Relaxed structures: RbAgSiF6

One point defect at a time was put into RbAgSiF6: Si interstitial; Rb interstitial; He interstitial. The perfect cell has 27 atoms. Its lattice was held, and the atoms relaxed.

RbAgSiF6 (P312), relaxed in r2SCAN (VASP):
{"group": "P312", "cell": {"a": 5.775, "c": 5.312}, "sites": [["Ag", "1d", "1/3", "2/3", 0.5], ["F", "6l", 0.4269, 0.0913, 0.6846], ["Rb", "1a", 0, 0, 0], ["Si", "1f", "2/3", "1/3", 0.5]]}

RbAgSiF6 (P312), relaxed in PBEsol (GPAW):
{"group": "P312", "cell": {"a": 5.761, "c": 5.423}, "sites": [["Ag", "1d", "1/3", "2/3", 0.5], ["F", "6l", 0.4242, 0.0887, 0.683], ["Rb", "1a", 0, 0, 0], ["Si", "1f", "2/3", "1/3", 0.5]]}

RbAgSiF6 (P312), relaxed in vdW-DF-C09 (SIESTA):
{"group": "P312", "cell": {"a": 5.803, "c": 5.148}, "sites": [["Ag", "1d", "1/3", "2/3", 0.5], ["F", "6l", 0.4257, 0.0889, 0.6935], ["Rb", "1a", 0, 0, 0], ["Si", "1f", "2/3", "1/3", 0.5]]}

A neutral Si interstitial in RbAgSiF6 (P312), 27-atom cell, relaxed in r2SCAN (VASP):
{"group": "R32", "cell": {"a": 10.003, "c": 15.935}, "sites": [["Ag", "3a", 0, 0, 0], ["Ag", "6c", 0, 0, 0.3593], ["F", "18f", 0.0456, 0.4501, 0.2488], ["F", "18f", 0.0595, 0.2259, 0.2847], ["F", "18f", 0.0712, 0.5169, 0.6211], ["Rb", "9e", 0, 0.6551, 0.5], ["Si", "3b", 0, 0, 0.5], ["Si", "9d", 0, 0.3255, 0]]}

A neutral Si interstitial in RbAgSiF6 (P312), 27-atom cell, relaxed in PBEsol (GPAW):
{"group": "R32", "cell": {"a": 9.979, "c": 16.27}, "sites": [["Ag", "3a", 0, 0, 0], ["Ag", "6c", 0, 0, 0.3622], ["F", "18f", 0.0456, 0.4497, 0.2489], ["F", "18f", 0.0596, 0.2231, 0.2861], ["F", "18f", 0.0713, 0.519, 0.6219], ["Rb", "9e", 0, 0.6528, 0.5], ["Si", "3b", 0, 0, 0.5], ["Si", "9d", 0, 0.3257, 0]]}

A neutral Rb interstitial in RbAgSiF6 (P312), 27-atom cell, relaxed in r2SCAN (VASP):
{"group": "R32", "cell": {"a": 10.003, "c": 15.935}, "sites": [["Ag", "3a", 0, 0, 0], ["Ag", "6c", 0, 0, 0.2605], ["F", "18f", 0.0355, 0.2348, 0.9277], ["F", "18f", 0.0382, 0.4765, 0.9269], ["F", "18f", 0.0894, 0.2322, 0.6373], ["Rb", "3b", 0, 0, 0.5], ["Rb", "9e", 0, 0.6295, 0.5], ["Si", "9d", 0, 0.3388, 0]]}

A neutral Rb interstitial in RbAgSiF6 (P312), 27-atom cell, relaxed in PBEsol (GPAW):
{"group": "R32", "cell": {"a": 9.979, "c": 16.27}, "sites": [["Ag", "3a", 0, 0, 0], ["Ag", "6c", 0, 0, 0.2704], ["F", "18f", 0.0516, 0.2426, 0.9313], ["F", "18f", 0.0531, 0.4867, 0.9302], ["F", "18f", 0.0848, 0.2333, 0.6262], ["Rb", "3b", 0, 0, 0.5], ["Rb", "9e", 0, 0.6331, 0.5], ["Si", "9d", 0, 0.3393, 0]]}

A neutral Rb interstitial in RbAgSiF6 (P312), 27-atom cell, relaxed in vdW-DF-C09 (SIESTA):
{"group": "R32", "cell": {"a": 10.051, "c": 15.444}, "sites": [["Ag", "3a", 0, 0, 0], ["Ag", "6c", 0, 0, 0.2411], ["F", "18f", 0.0029, 0.2158, 0.921], ["F", "18f", 0.003, 0.4583, 0.9208], ["F", "18f", 0.0985, 0.2317, 0.663], ["Rb", "3b", 0, 0, 0.5], ["Rb", "9e", 0, 0.6191, 0.5], ["Si", "9d", 0, 0.338, 0]]}

A neutral He interstitial in RbAgSiF6 (P312), 27-atom cell, relaxed in r2SCAN (VASP):
{"group": "R32", "cell": {"a": 10.003, "c": 15.935}, "sites": [["Ag", "3a", 0, 0, 0], ["Ag", "6c", 0, 0, 0.3224], ["F", "18f", 0.0734, 0.2481, 0.9361], ["F", "18f", 0.0761, 0.4902, 0.9364], ["F", "18f", 0.083, 0.4994, 0.2764], ["He", "3b", 0, 0, 0.5], ["Rb", "9e", 0, 0.667, 0.5], ["Si", "9d", 0, 0.3322, 0]]}

A neutral He interstitial in RbAgSiF6 (P312), 27-atom cell, relaxed in PBEsol (GPAW):
{"group": "R32", "cell": {"a": 9.979, "c": 16.27}, "sites": [["Ag", "3a", 0, 0, 0], ["Ag", "6c", 0, 0, 0.324], ["F", "18f", 0.0749, 0.2475, 0.9369], ["F", "18f", 0.0774, 0.4922, 0.9372], ["F", "18f", 0.0834, 0.5007, 0.2766], ["He", "3b", 0, 0, 0.5], ["Rb", "9e", 0, 0.6667, 0.5], ["Si", "9d", 0, 0.3321, 0]]}
